Relaxed structures from a DFT study of Ge on La's site in La2O3 (P-3m1)

They can include metastable forms and reference structures, such as a clean host or a free molecule. Learned potentials proposed many of the starting structures, and made any amorphous part.

A periodic cell (GeLa23O36, charge +1), relaxed in r2SCAN:
60
Lattice="7.8705 0 -6.1266 -3.9353 6.8161 -6.1266 3.9353 6.8161 6.1266" pbc="T T T"
O 5.921 5.807 -8.424
O 1.911 5.818 -8.317
O 3.939 9.086 -8.17
La 3.934 4.573 -7.64
La 5.919 7.883 -7.457
La 1.906 7.974 -7.458
O 5.671 3.689 -6.276
O 7.742 13.285 -6.279
O 2.02 3.445 -6.138
O 7.803 6.683 -6.075
O 3.973 6.801 -6.113
O -0.078 6.941 -6.078
O 1.936 10.192 -6.116
O 5.898 10.262 -6.113
La 3.988 2.334 -4.678
La -2.037 5.696 -4.68
La 5.923 5.591 -4.615
La 1.94 5.661 -4.565
La -0.083 9.116 -4.616
La 3.936 9.089 -4.556
La 7.9 9.073 -4.564
La 5.971 12.555 -4.616
O 6.341 1.421 -4.133
O 7.901 4.022 -4.137
O -2.431 8.185 -4.137
O -0.059 4.542 -4.007
O 5.9 7.928 -3.978
O 1.953 7.966 -3.977
O 3.955 11.37 -3.979
Ge 7.873 2.27 -3.86
O 3.925 4.562 -3.928
O 7.869 11.343 -3.932
O 4.04 2.194 -2.299
O 9.717 5.63 -2.298
O 0.004 2.27 -2.166
O 1.916 5.687 -2.17
O 6.056 5.662 -2.187
O -0.089 8.964 -2.19
O 7.892 9.041 -2.171
O 2.001 12.538 -2.174
O 3.936 9.092 -2.137
La 1.998 1.206 -1.511
La -0.074 4.528 -1.51
La 3.962 4.531 -1.512
La 1.955 7.933 -1.54
La 9.891 7.894 -1.513
La 5.924 7.952 -1.544
La -0.023 11.343 -1.521
La 3.928 11.384 -1.54
La 7.921 4.585 -1.328
O 2.331 3.468 -0.147
O 3.947 6.758 -0.015
O 8.019 6.826 0.05
O 1.91 10.247 -0.016
La 1.994 5.606 1.446
La 3.936 9.088 1.493
La 5.896 5.711 1.563
O 1.997 7.9 2.116
O 5.934 8.004 2.117
O 3.952 4.546 2.193

A periodic cell (GeLa23O36, charge -1), relaxed in r2SCAN:
60
Lattice="7.8705 0 -6.1266 -3.9353 6.8161 -6.1266 3.9353 6.8161 6.1266" pbc="T T T"
O 5.921 5.853 -8.398
O 1.926 5.688 -8.27
La 1.869 7.958 -7.681
La 3.962 4.575 -7.643
La 5.915 8.023 -7.604
O 3.876 9.076 -7.428
O 5.721 3.69 -6.306
O -0.119 6.919 -6.09
O 6.16 10.243 -6.118
O 4.024 6.56 -5.988
Ge 8.376 2.604 -4.941
La 3.986 9.016 -4.739
La 3.941 2.257 -4.594
La 5.909 5.587 -4.639
La 1.996 5.651 -4.642
La -2.003 5.821 -4.643
La 0.035 9.149 -4.633
La 7.908 9.11 -4.596
La 5.971 12.537 -4.605
O 2.014 7.948 -4.051
O 3.999 11.297 -4.089
O -0.057 4.587 -4.008
O 5.941 7.923 -4.006
O -2.217 8.315 -3.953
O 5.801 1.105 -3.888
O 8.038 4.183 -3.907
O 3.929 4.505 -3.899
O 7.93 11.377 -3.931
O 0.009 2.318 -2.205
O 5.977 5.639 -2.2
O 1.934 5.672 -2.212
O 0.034 9 -2.224
O 3.968 9.045 -2.226
O 7.896 9.061 -2.155
O 2.061 12.476 -2.241
O 3.853 2.281 -2.138
O 9.8 5.737 -2.136
La 2.008 7.93 -1.558
La 3.944 11.287 -1.568
La 1.912 1.085 -1.536
La -0.075 4.587 -1.55
La 3.932 4.565 -1.501
La 5.944 7.931 -1.547
La 0.029 11.341 -1.5
La 7.912 4.562 -1.448
La 9.901 8.009 -1.428
O 2.007 10.168 -0.07
O 0.116 13.325 -0.144
O 0.027 6.704 0.044
O 3.915 6.803 -0.049
O 7.87 6.823 -0.02
O 5.853 10.215 -0.01
O 2.013 3.508 0.118
O 5.641 3.557 0.082
La 5.918 5.655 1.488
La 3.936 9.13 1.489
La 1.985 5.712 1.568
O 5.887 7.951 2.144
O 3.922 4.594 2.231
O 2.004 7.974 2.212

A periodic cell (GeLa23O36, atomic moments summing to 0.7 μB), relaxed in r2SCAN:
60
Lattice="7.8705 0 -6.1266 -3.9353 6.8161 -6.1266 3.9353 6.8161 6.1266" pbc="T T T"
O 5.916 5.75 -8.373
O 1.916 5.775 -8.307
O 3.937 9.091 -8.35
La 3.926 4.551 -7.639
La 5.877 7.926 -7.561
La 1.959 7.985 -7.564
O 5.653 3.653 -6.232
O 2.01 10.187 -6.15
O 7.785 13.292 -6.232
O 1.986 3.447 -6.138
O 7.83 6.711 -6.062
O -0.07 6.901 -6.065
O 3.94 6.869 -6.149
O 5.854 10.206 -6.146
La 3.991 2.323 -4.64
La 5.929 5.615 -4.604
La -2.034 5.702 -4.642
La 1.926 5.681 -4.573
La -0.071 9.096 -4.607
La 3.936 9.088 -4.579
La 7.891 9.051 -4.573
La 5.948 12.552 -4.609
Ge 7.87 2.274 -4.115
O 6.199 1.329 -4.018
O 7.891 4.197 -4.017
O -0.049 4.539 -3.975
O 5.9 7.931 -3.955
O 1.952 7.966 -3.954
O -2.285 8.108 -4.019
O 3.952 11.369 -3.956
O 3.915 4.581 -3.934
O 7.857 11.324 -3.935
O 3.988 2.226 -2.247
O 0 2.271 -2.152
O 1.91 5.686 -2.162
O 6.012 5.677 -2.172
O 9.775 5.655 -2.245
O -0.057 8.995 -2.173
O 7.896 9.037 -2.162
O 2.002 12.544 -2.168
O 3.936 9.09 -2.138
La 1.979 1.196 -1.471
La -0.057 4.523 -1.472
La 3.946 4.549 -1.513
La 1.958 7.938 -1.518
La 9.887 7.911 -1.47
La 5.919 7.951 -1.521
La 0.002 11.35 -1.516
La 3.931 11.377 -1.521
La 7.904 4.537 -1.435
O 2.309 3.502 -0.107
O 3.962 6.787 -0.015
O 1.926 10.219 -0.016
O 7.982 6.837 0.066
La 1.988 5.61 1.487
La 3.933 9.088 1.512
La 5.922 5.718 1.551
O 5.924 8 2.147
O 3.979 4.542 2.188
O 1.994 7.91 2.151

A periodic cell (GeLa23O36, charge -1), relaxed in r2SCAN:
60
Lattice="7.8705 0 -6.1266 -3.9353 6.8161 -6.1266 3.9353 6.8161 6.1266" pbc="T T T"
O 5.946 5.756 -8.364
O 1.896 5.768 -8.34
La 3.919 4.546 -7.639
La 5.889 7.924 -7.59
La 1.948 7.976 -7.595
O 3.934 9.086 -7.365
O 5.605 3.582 -6.239
O 3.941 6.54 -6.054
O 7.847 6.623 -6.068
O -0.157 6.934 -6.072
O 6.136 10.372 -6.056
Ge 7.874 2.272 -4.756
La 3.933 9.084 -4.728
La 4.042 2.268 -4.63
La 5.888 5.574 -4.649
La 1.971 5.662 -4.627
La -2.012 5.777 -4.629
La 7.883 9.099 -4.626
La -0.085 9.154 -4.642
La 6.002 12.533 -4.644
O 5.881 7.934 -4.063
O 1.963 7.979 -4.058
O 3.96 11.345 -4.066
O -0.047 4.545 -4.024
O 6.333 1.392 -3.903
O 7.884 4.049 -3.908
O 3.904 4.503 -3.911
O -2.402 8.196 -3.898
O 7.925 11.352 -3.908
O -0.002 2.273 -2.259
O 3.977 2.198 -2.241
O 1.907 5.704 -2.225
O 6.019 5.693 -2.212
O 9.756 5.682 -2.24
O -0.043 8.982 -2.205
O 7.878 9.024 -2.228
O 3.935 9.084 -2.23
O 2.021 12.537 -2.23
La 1.984 7.945 -1.575
La 5.901 7.968 -1.579
La 3.921 11.347 -1.58
La 1.951 1.17 -1.529
La -0.02 4.512 -1.527
La 7.906 4.544 -1.468
La 3.942 4.556 -1.514
La 9.873 7.951 -1.529
La 0.008 11.348 -1.515
O 2.266 3.576 -0.115
O 3.969 6.828 -0.093
O 1.964 10.198 -0.094
O 5.876 10.242 -0.097
O 0.005 13.286 -0.106
O 5.657 3.532 0.072
O 8.056 6.892 0.057
La 3.935 9.09 1.45
La 1.915 5.592 1.495
La 5.886 5.686 1.499
O 1.989 7.91 2.098
O 5.928 7.995 2.099
O 3.916 4.591 2.218

A periodic cell (GeLa23O36, charge -1), relaxed in r2SCAN:
60
Lattice="7.8705 0 -6.1266 -3.9353 6.8161 -6.1266 3.9353 6.8161 6.1266" pbc="T T T"
O 3.941 9.132 -8.46
O 1.929 5.723 -8.313
O 5.927 5.708 -8.296
La 3.932 4.546 -7.623
La 1.991 7.971 -7.639
La 5.898 7.961 -7.63
O 5.622 3.571 -6.229
O 3.907 6.925 -6.195
O 2.014 10.176 -6.157
O 5.861 10.19 -6.15
O -0.041 6.84 -6.09
O 7.864 6.852 -6.134
La 3.993 2.287 -4.621
La -2.003 5.688 -4.61
La 1.922 5.688 -4.591
La 5.913 5.653 -4.604
La -0.057 9.109 -4.625
La 3.917 9.1 -4.627
La 7.873 9.06 -4.597
La 5.943 12.508 -4.63
Ge 7.885 2.169 -4.287
O 6.068 1.17 -3.996
O 5.886 7.943 -3.96
O -2.118 7.982 -3.976
O 1.943 7.959 -3.962
O 3.946 11.376 -3.977
O -0.017 4.537 -3.913
O 3.903 4.57 -3.948
O 7.881 4.654 -3.938
O 7.865 11.324 -3.928
O 3.973 2.234 -2.218
O 1.92 5.695 -2.161
O 9.845 5.713 -2.162
O 7.866 9.047 -2.17
O -0.029 9.058 -2.201
O 3.922 9.103 -2.184
O 2.013 12.539 -2.199
O 0.007 2.281 -2.12
O 5.923 5.707 -2.144
La 3.931 4.536 -1.505
La 7.888 4.578 -1.544
La 1.947 7.962 -1.513
La 5.881 7.969 -1.505
La 0.022 11.373 -1.506
La 3.939 11.371 -1.521
La 1.968 1.169 -1.44
La -0.023 4.528 -1.416
La 9.864 7.976 -1.428
O 2.288 3.515 -0.109
O 0.032 13.314 -0.077
O 3.947 6.871 0.008
O 7.921 6.856 0.045
O 1.965 10.217 -0.015
O 5.869 10.242 -0.012
La 1.981 5.678 1.524
La 5.929 5.725 1.511
La 3.941 9.093 1.523
O 3.978 4.567 2.175
O 1.984 7.962 2.209
O 5.916 7.99 2.184

A periodic cell (GeLa47O72, charge +1), relaxed in r2SCAN:
120
Lattice="-11.8058 -6.8161 0 0 -13.6322 0 -7.8705 0 12.2532" pbc="T T T"
O -5.937 -17.046 0.008
O -7.902 -13.66 0.007
O -9.846 -10.185 0.007
O -5.863 -10.24 0.008
O -3.914 -6.846 0.009
O -1.952 -3.378 0.009
O -11.81 -13.793 0.085
O -3.797 -13.558 0.085
O -8.009 -6.736 0.087
La -9.818 -14.837 1.464
La -5.884 -14.759 1.507
La -11.804 -11.384 1.509
La -7.869 -11.361 1.495
La -3.889 -11.311 1.465
La -1.984 -8.022 1.46
La -9.907 -7.937 1.464
La -5.922 -7.944 1.507
La -7.92 -4.497 1.461
La -3.934 -4.547 1.488
La -1.901 -1.119 1.461
O -11.8 -16.413 2.005
O -1.533 -12.24 2.005
O -10.279 -5.433 2.005
O -9.832 -12.533 2.139
O -5.875 -12.478 2.139
O -7.903 -9.076 2.139
O -5.926 -5.662 2.138
O -1.972 -5.712 2.139
O -3.906 -2.264 2.138
O -7.84 -15.888 2.21
O -11.806 -9.124 2.209
O -3.965 -9.072 2.21
Ge -11.806 -18.179 2.265
O -13.689 -14.819 3.891
O -9.918 -14.819 3.894
O -7.871 -11.362 3.926
O -3.856 -11.405 3.895
O -13.774 -7.856 3.893
O -9.841 -7.861 3.895
O -5.922 -7.945 3.95
O -7.955 -4.594 3.893
O -3.935 -4.547 3.923
O -5.886 -14.758 3.951
O -11.805 -11.383 3.951
O -11.806 -18.178 4.088
La -7.873 -15.912 4.608
La -13.782 -12.519 4.572
La -9.829 -12.52 4.576
La -5.89 -12.479 4.577
La -11.811 -9.085 4.609
La -7.894 -9.087 4.576
La -3.929 -9.088 4.608
La -5.916 -5.665 4.572
La -3.913 -2.272 4.572
La -13.819 -19.336 4.775
La -11.803 -15.858 4.776
La -9.797 -5.708 4.776
O -15.702 -20.42 6.108
O -13.773 -17.039 6.116
O -11.799 -13.683 6.107
O -7.901 -13.654 6.074
O -13.779 -10.179 6.059
O -9.841 -10.191 6.076
O -5.872 -10.241 6.074
O -11.81 -6.819 6.117
O -7.915 -6.798 6.108
O -3.89 -6.837 6.059
O -9.835 -3.412 6.114
O -5.941 -3.44 6.059
La -15.738 -11.363 7.589
La -11.791 -11.368 7.626
La -7.871 -11.363 7.634
La -5.917 -7.961 7.625
La -5.904 -1.122 7.624
La -15.767 -18.172 7.662
La -13.779 -14.753 7.66
La -9.822 -14.752 7.661
La -13.785 -7.967 7.662
La -9.83 -7.978 7.661
La -7.852 -4.55 7.66
La -11.806 -4.547 7.679
O -15.743 -15.889 8.271
O -11.806 -15.913 8.276
O -13.781 -12.475 8.26
O -9.822 -12.479 8.286
O -5.929 -12.494 8.285
O -15.757 -9.109 8.26
O -11.819 -9.098 8.273
O -7.861 -9.115 8.285
O -13.769 -5.679 8.277
O -9.843 -5.678 8.277
O -5.876 -5.684 8.26
O -7.856 -2.282 8.271
O -17.74 -14.75 10.04
O -11.807 -11.397 10.04
O -17.677 -7.937 10.039
O -15.743 -18.21 10.052
O -9.867 -14.754 10.052
O -13.71 -14.722 10.099
O -15.74 -11.362 10.077
O -7.871 -11.362 10.133
O -13.848 -7.923 10.101
O -9.809 -7.936 10.052
O -7.861 -4.624 10.099
O -11.807 -4.547 10.109
La -15.738 -15.895 10.731
La -11.782 -15.898 10.741
La -17.681 -12.526 10.727
La -13.762 -12.461 10.726
La -15.781 -9.099 10.727
La -11.816 -9.09 10.731
La -13.795 -5.665 10.743
La -9.843 -5.705 10.743
La -7.864 -2.281 10.73
La -17.731 -19.306 10.793
La -9.822 -12.484 10.793
La -7.868 -9.111 10.792
O -17.407 -16.877 12.142
O -10.13 -10.047 12.139
O -7.88 -0.343 12.139

A periodic cell (GeLa47O72, charge -1), relaxed in r2SCAN:
120
Lattice="-11.8058 -6.8161 0 0 -13.6322 0 -7.8705 0 12.2532" pbc="T T T"
O -5.924 -17.033 0.022
O -3.929 -6.844 0.021
O -1.944 -3.393 0.022
O -11.824 -13.836 0.118
O -3.746 -13.553 0.118
O -8.03 -6.696 0.118
Ge -11.803 -18.178 1.397
La -9.86 -14.88 1.524
La -5.867 -14.758 1.523
La -11.808 -11.394 1.524
La -7.867 -11.362 1.507
La -3.825 -11.329 1.524
La -1.97 -8.047 1.508
La -9.918 -7.877 1.525
La -5.925 -7.933 1.524
La -7.943 -4.494 1.509
La -3.932 -4.546 1.5
La -1.881 -1.098 1.51
O -9.825 -12.544 2.144
O -5.864 -12.466 2.144
O -7.913 -9.075 2.146
O -5.926 -5.658 2.15
O -1.972 -5.718 2.149
O -11.803 -16.393 2.243
O -7.824 -15.862 2.225
O -1.543 -12.254 2.243
O -11.786 -9.148 2.226
O -3.99 -9.075 2.223
O -10.259 -5.439 2.243
O -3.897 -2.263 2.151
O -13.732 -14.801 3.917
O -9.886 -14.803 3.936
O -7.868 -11.361 3.943
O -3.878 -11.388 3.935
O -13.762 -7.904 3.919
O -9.841 -7.891 3.938
O -7.914 -4.562 3.917
O -3.933 -4.545 3.93
O -5.854 -14.738 3.954
O -11.801 -11.416 3.953
O -5.95 -7.927 3.954
La -7.846 -15.894 4.645
La -13.782 -12.522 4.596
La -9.832 -12.524 4.596
La -5.877 -12.477 4.596
La -11.806 -9.114 4.646
La -7.895 -9.077 4.597
La -3.953 -9.075 4.644
La -5.917 -5.659 4.596
La -3.906 -2.27 4.597
La -13.766 -19.325 4.679
La -11.817 -15.903 4.677
La -9.828 -5.668 4.678
O -11.804 -18.176 4.98
O -11.813 -13.659 6.124
O -7.867 -13.651 6.095
O -13.782 -10.219 6.08
O -9.851 -10.216 6.094
O -5.884 -10.215 6.096
O -15.712 -6.811 6.126
O -7.886 -6.796 6.126
O -3.919 -6.81 6.079
O -5.9 -3.424 6.079
O -14.01 -16.873 6.224
O -11.83 -7.106 6.226
O -9.568 -3.289 6.224
La -15.738 -11.362 7.621
La -7.869 -11.361 7.633
La -11.803 -4.547 7.571
La -15.744 -18.123 7.651
La -13.779 -14.78 7.657
La -9.785 -14.792 7.651
La -11.792 -11.403 7.657
La -13.758 -7.956 7.655
La -9.879 -7.984 7.651
La -5.94 -7.941 7.655
La -7.871 -4.534 7.657
La -5.869 -1.107 7.654
O -11.784 -15.943 8.26
O -15.777 -15.845 8.348
O -13.786 -12.482 8.298
O -9.815 -12.498 8.292
O -5.911 -12.479 8.292
O -11.836 -9.154 8.347
O -15.745 -9.112 8.297
O -7.878 -9.108 8.291
O -9.876 -5.678 8.262
O -5.877 -5.676 8.298
O -13.748 -5.648 8.261
O -7.795 -2.27 8.347
O -15.741 -18.187 10.069
O -17.774 -14.752 10.083
O -9.841 -14.762 10.068
O -13.682 -14.734 10.122
O -15.738 -11.362 10.09
O -11.785 -11.43 10.085
O -7.867 -11.362 10.061
O -9.826 -7.951 10.068
O -17.655 -7.904 10.083
O -13.847 -7.894 10.12
O -7.882 -4.641 10.122
O -11.803 -4.547 10.132
La -11.756 -15.916 10.74
La -9.868 -5.717 10.743
La -13.786 -5.636 10.742
La -17.723 -19.284 10.793
La -15.729 -15.868 10.762
La -17.683 -12.516 10.754
La -13.767 -12.469 10.754
La -9.799 -12.498 10.793
La -15.766 -9.102 10.753
La -11.84 -9.101 10.76
La -7.886 -9.12 10.792
La -7.839 -2.299 10.761
O -17.373 -16.841 12.212
O -15.721 -13.632 12.228
O -17.71 -10.241 12.231
O -13.782 -10.213 12.229
O -10.174 -10.037 12.21
O -7.86 -0.39 12.212

A periodic cell (GeLa47O72, atomic moments summing to 0.7 μB), relaxed in r2SCAN:
120
Lattice="-11.8058 -6.8161 0 0 -13.6322 0 -7.8705 0 12.2532" pbc="T T T"
O -11.81 -13.76 0.064
O -3.827 -13.574 0.065
O -7.979 -6.751 0.063
La -9.827 -14.837 1.489
La -5.882 -14.758 1.509
La -11.806 -11.385 1.508
La -7.872 -11.361 1.495
La -3.883 -11.318 1.491
La -1.973 -8.027 1.489
La -9.903 -7.928 1.49
La -5.924 -7.942 1.51
La -7.931 -4.505 1.49
La -3.936 -4.546 1.492
La -1.902 -1.104 1.488
Ge -11.806 -18.176 2.029
O -11.8 -16.242 2.124
O -9.834 -12.53 2.146
O -5.877 -12.478 2.147
O -1.678 -12.322 2.122
O -7.902 -9.076 2.147
O -5.929 -5.662 2.147
O -1.971 -5.713 2.147
O -10.135 -5.518 2.124
O -3.905 -2.261 2.146
O -7.836 -15.887 2.219
O -11.807 -9.127 2.218
O -3.969 -9.069 2.218
O -11.807 -18.176 3.933
O -13.727 -14.8 3.928
O -9.875 -14.799 3.926
O -7.87 -11.361 3.929
O -3.892 -11.379 3.927
O -13.769 -7.896 3.928
O -9.846 -7.905 3.927
O -7.921 -4.571 3.929
O -3.935 -4.545 3.929
O -5.884 -14.757 3.954
O -11.803 -11.384 3.955
O -5.924 -7.944 3.956
La -7.863 -15.905 4.625
La -13.782 -12.511 4.589
La -9.827 -12.515 4.592
La -5.893 -12.482 4.593
La -11.81 -9.097 4.623
La -7.892 -9.089 4.593
La -3.938 -9.082 4.624
La -5.91 -5.666 4.589
La -3.917 -2.273 4.586
La -13.78 -19.308 4.681
La -11.799 -15.901 4.682
La -9.841 -5.687 4.681
O -15.726 -20.428 6.123
O -13.73 -17.059 6.101
O -9.877 -17.07 6.101
O -11.795 -13.655 6.124
O -7.885 -13.636 6.092
O -13.781 -10.198 6.076
O -9.835 -10.213 6.092
O -5.895 -10.237 6.091
O -11.813 -6.773 6.099
O -7.896 -6.814 6.123
O -3.908 -6.824 6.076
O -5.922 -3.429 6.076
La -15.763 -18.188 7.648
La -13.762 -14.752 7.647
La -9.838 -14.748 7.648
La -15.74 -11.361 7.603
La -11.787 -11.364 7.633
La -7.871 -11.361 7.646
La -13.795 -7.951 7.649
La -9.82 -7.965 7.649
La -5.916 -7.968 7.628
La -7.863 -4.563 7.649
La -5.91 -1.119 7.632
La -11.806 -4.547 7.67
O -15.728 -15.899 8.256
O -11.804 -15.909 8.289
O -13.777 -12.478 8.267
O -9.823 -12.483 8.299
O -5.925 -12.491 8.3
O -15.757 -9.102 8.267
O -11.819 -9.08 8.259
O -7.866 -9.111 8.298
O -13.775 -5.677 8.289
O -9.842 -5.682 8.289
O -5.884 -5.687 8.266
O -7.872 -2.288 8.259
O -17.737 -14.759 10.047
O -15.745 -18.206 10.054
O -9.863 -14.752 10.054
O -13.717 -14.728 10.087
O -15.741 -11.361 10.074
O -11.802 -11.389 10.05
O -7.872 -11.362 10.129
O -17.688 -7.935 10.05
O -13.839 -7.926 10.088
O -9.811 -7.94 10.055
O -7.862 -4.615 10.088
O -11.808 -4.546 10.104
La -15.736 -15.897 10.727
La -11.786 -15.903 10.747
La -17.689 -12.522 10.731
La -13.761 -12.469 10.731
La -15.772 -9.092 10.732
La -11.814 -9.086 10.73
La -13.788 -5.668 10.748
La -9.846 -5.696 10.746
La -7.871 -2.281 10.731
La -17.727 -19.299 10.803
La -9.819 -12.49 10.802
La -7.874 -9.11 10.801
O -13.786 -17.033 12.248
O -17.403 -16.878 12.162
O -10.129 -10.045 12.16
O -7.883 -0.343 12.162
O -15.745 -13.645 12.252
O -17.716 -10.217 12.252
O -13.761 -10.223 12.251
O -11.808 -6.831 12.251
O -9.826 -3.404 12.251

A periodic cell (GeLa23O36, charge -1), relaxed in r2SCAN:
60
Lattice="7.8705 0 -6.1266 -3.9353 6.8161 -6.1266 3.9353 6.8161 6.1266" pbc="T T T"
O 3.935 9.072 -8.461
O 1.94 5.701 -8.307
O 5.927 5.692 -8.324
La 5.897 7.939 -7.661
La 1.96 7.953 -7.659
La 3.939 4.526 -7.639
O 5.638 3.58 -6.23
O 3.94 6.863 -6.167
O 2.047 10.203 -6.183
O 5.846 10.173 -6.184
O -0.025 6.818 -6.112
O 7.878 6.757 -6.097
La 3.959 2.279 -4.618
La 5.907 5.626 -4.635
La -1.995 5.697 -4.619
La 1.933 5.679 -4.616
La 7.891 9.04 -4.611
La -0.033 9.099 -4.629
La 3.942 9.076 -4.64
La 5.943 12.527 -4.622
Ge 7.875 2.312 -4.291
O 5.927 1.163 -3.967
O 7.872 4.391 -3.99
O 5.908 7.925 -3.978
O -2.005 7.986 -3.977
O 1.957 7.957 -3.982
O 7.87 11.312 -3.955
O 3.956 11.358 -3.975
O -0.019 4.524 -3.939
O 3.905 4.559 -3.949
O 3.932 2.24 -2.182
O 1.923 5.694 -2.194
O 5.95 5.676 -2.198
O 9.803 5.672 -2.203
O -0.004 9.038 -2.179
O 7.881 9.029 -2.186
O 3.941 9.075 -2.196
O 2.01 12.519 -2.186
O -0.001 2.26 -2.133
La 3.926 4.542 -1.508
La 7.874 4.529 -1.515
La 1.974 7.947 -1.522
La 5.906 7.933 -1.523
La 3.942 11.348 -1.52
La 0.008 11.357 -1.512
La 1.951 1.148 -1.436
La -0.008 4.511 -1.439
La 9.868 7.937 -1.437
O 2.233 3.563 -0.107
O -0.02 13.304 -0.116
O 3.951 6.823 -0.016
O 7.891 6.814 0.006
O 1.984 10.181 -0.015
O 5.869 10.214 -0.017
La 1.963 5.628 1.5
La 5.932 5.701 1.518
La 3.934 9.078 1.515
O 3.973 4.552 2.173
O 1.988 7.923 2.19
O 5.902 7.964 2.192

A periodic cell (GeLa23O36, charge -1), relaxed in r2SCAN:
60
Lattice="7.8705 0 -6.1266 -3.9353 6.8161 -6.1266 3.9353 6.8161 6.1266" pbc="T T T"
O 5.944 5.573 -8.26
O 1.973 5.732 -8.324
La 5.954 7.836 -7.671
La 3.927 4.5 -7.623
La 1.937 7.945 -7.568
O 3.982 9.007 -7.44
O 7.73 13.293 -6.295
O 7.855 6.635 -6.078
O 0.007 6.784 -6.133
O 5.81 3.373 -6.002
O 3.942 6.49 -6.034
O 6.087 10.388 -5.982
Ge 7.339 2.513 -4.939
La 3.983 9.13 -4.728
La 3.909 2.24 -4.555
La 5.844 5.649 -4.622
La -1.952 5.662 -4.591
La 1.984 5.675 -4.626
La -0.061 9.089 -4.594
La 7.889 9.094 -4.629
La 5.994 12.515 -4.628
O 2 8.006 -4.073
O 0.018 4.497 -3.973
O 5.895 7.961 -4.038
O 3.952 11.37 -4.003
O 6.141 1.431 -3.903
O 7.69 4.112 -3.945
O 3.908 4.476 -3.892
O -1.884 7.848 -3.881
O 7.918 11.339 -3.891
O 9.695 5.579 -2.262
O -0.033 2.223 -2.194
O 1.953 5.734 -2.228
O 5.969 5.719 -2.214
O 7.908 9.031 -2.198
O 3.964 9.103 -2.222
O 3.912 2.182 -2.134
O 0.025 9.014 -2.136
O 1.99 12.498 -2.148
La 2.035 7.96 -1.56
La 0.08 4.486 -1.528
La 3.948 4.544 -1.492
La 7.817 4.483 -1.469
La 9.849 7.834 -1.541
La 5.911 7.966 -1.549
La -0.031 11.33 -1.507
La 3.946 11.37 -1.539
La 1.897 1.128 -1.422
O 2.18 3.621 -0.14
O 3.976 6.845 -0.058
O 5.769 3.579 0.021
O 2.008 10.149 0.001
O 5.93 10.185 -0.046
O 7.958 6.862 0.059
La 1.873 5.542 1.495
La 5.875 5.67 1.542
La 3.913 9.036 1.498
O 1.968 7.848 2.129
O 3.899 4.55 2.203
O 5.877 7.94 2.218

A periodic cell (GeLa23O36, charge +1), relaxed in HSE06:
60
Lattice="7.8705 0 -6.1266 -3.9353 6.8161 -6.1266 3.9353 6.8161 6.1266" pbc="T T T"
O 5.916 5.816 -8.424
O 1.907 5.823 -8.318
O 3.938 9.089 -8.171
La 3.929 4.569 -7.643
La 5.918 7.892 -7.454
La 1.91 7.972 -7.457
O 5.656 3.708 -6.287
O 7.733 13.266 -6.287
O 2.022 3.449 -6.141
O 7.792 6.674 -6.072
O 3.976 6.809 -6.12
O -0.082 6.954 -6.073
O 1.942 10.189 -6.121
O 5.89 10.262 -6.119
La 3.991 2.333 -4.675
La -2.046 5.696 -4.673
La 5.915 5.589 -4.608
La 1.942 5.661 -4.56
La -0.082 9.123 -4.609
La 3.937 9.087 -4.553
La 7.899 9.072 -4.558
La 5.975 12.55 -4.608
O 6.353 1.424 -4.126
O 7.898 4.01 -4.129
O -2.442 8.196 -4.13
O -0.059 4.542 -4.007
O 5.899 7.928 -3.972
O 1.953 7.965 -3.973
O 3.957 11.366 -3.974
O 3.923 4.558 -3.926
O 7.866 11.34 -3.928
Ge 7.872 2.272 -3.85
O 4.046 2.193 -2.298
O 9.716 5.622 -2.298
O 0.001 2.273 -2.168
O 1.913 5.692 -2.176
O 6.06 5.662 -2.189
O -0.091 8.964 -2.191
O 7.889 9.035 -2.176
O 2.006 12.54 -2.176
O 3.937 9.089 -2.144
La 2.003 1.209 -1.522
La -0.08 4.538 -1.523
La 3.962 4.537 -1.516
La 1.954 7.938 -1.547
La 5.925 7.945 -1.547
La 9.885 7.885 -1.524
La -0.017 11.342 -1.515
La 3.932 11.382 -1.546
La 7.918 4.585 -1.327
O 2.354 3.473 -0.159
O 3.949 6.75 -0.018
O 1.906 10.248 -0.017
O 8.036 6.819 0.054
La 1.996 5.602 1.453
La 3.937 9.087 1.491
La 5.903 5.712 1.568
O 2 7.899 2.119
O 5.934 8.004 2.12
O 3.957 4.548 2.2

A periodic cell (GeLa23O36, net moment 1 μB), relaxed in HSE06:
60
Lattice="7.8705 0 -6.1266 -3.9353 6.8161 -6.1266 3.9353 6.8161 6.1266" pbc="T T T"
O 5.909 5.753 -8.372
O 1.915 5.777 -8.308
O 3.938 9.089 -8.328
La 3.923 4.549 -7.637
La 5.879 7.93 -7.568
La 1.963 7.987 -7.569
O 5.633 3.672 -6.245
O 3.944 6.878 -6.156
O 2.017 10.184 -6.156
O 5.846 10.203 -6.153
O 7.777 13.265 -6.244
O 1.987 3.449 -6.141
O 7.829 6.698 -6.057
O -0.08 6.912 -6.058
La 3.994 2.326 -4.634
La 5.924 5.61 -4.603
La -2.042 5.703 -4.633
La 1.924 5.683 -4.569
La 7.889 9.047 -4.567
La -0.069 9.104 -4.604
La 3.936 9.088 -4.58
La 5.951 12.548 -4.605
Ge 7.872 2.271 -4.089
O 6.2 1.327 -4.007
O 7.89 4.194 -4.006
O -0.049 4.539 -3.978
O 5.898 7.929 -3.954
O 1.952 7.967 -3.954
O -2.278 8.112 -4.007
O 3.955 11.366 -3.954
O 3.911 4.581 -3.929
O 7.851 11.32 -3.93
O 3.995 2.231 -2.247
O 9.773 5.649 -2.247
O 1.911 5.694 -2.169
O 6.014 5.679 -2.177
O -0.056 8.996 -2.179
O 7.887 9.033 -2.168
O 2.007 12.541 -2.17
O 0.001 2.273 -2.149
O 3.935 9.091 -2.148
La 1.989 1.194 -1.484
La -0.06 4.535 -1.487
La 3.946 4.554 -1.51
La 1.958 7.946 -1.529
La 5.913 7.947 -1.529
La 9.878 7.905 -1.486
La 0.003 11.349 -1.511
La 3.935 11.375 -1.528
La 7.904 4.532 -1.441
O 2.333 3.509 -0.117
O 3.961 6.782 -0.014
O 1.923 10.22 -0.015
O 7.995 6.84 0.07
La 1.987 5.605 1.493
La 3.935 9.087 1.518
La 5.929 5.718 1.56
O 1.996 7.91 2.148
O 5.926 7.998 2.149
O 3.98 4.546 2.196
